Relaxed structures: Cs4NCl

In Cs4NCl, one N atom in 4 was replaced by C or Si. All runs used one cell of 24 atoms, in which the atoms and the lattice relaxed.

Cs4NCl (P-43m), relaxed in SCAN (VASP):
{"group": "P-43m", "cell": {"a": 7.265}, "sites": [["Cl", "1b", 0.5, 0.5, 0.5], ["Cs", "4e", 0.2228, 0.2228, 0.2228], ["N", "1a", 0, 0, 0]]}

C substituting for N in Cs4NCl (P-43m), 1 in 4, spin-polarized, relaxed in PBEsol (VASP):
{"group": "I-43m", "cell": {"a": 14.48}, "sites": [["C", "2a", 0, 0, 0], ["Cl", "8c", 0.2464, 0.2464, 0.7536], ["Cs", "8c", 0.1248, 0.1248, 0.1248], ["Cs", "24g", 0.1051, 0.3871, 0.3871], ["N", "6b", 0, 0, 0.5]]}

Si substituting for N in Cs4NCl (P-43m), 1 in 4, spin-polarized, relaxed in PBEsol (VASP):
{"group": "I-43m", "cell": {"a": 14.684}, "sites": [["Cl", "8c", 0.2351, 0.2351, 0.7649], ["Cs", "8c", 0.138, 0.138, 0.138], ["Cs", "24g", 0.1083, 0.1083, 0.6105], ["N", "6b", 0, 0, 0.5], ["Si", "2a", 0, 0, 0]]}
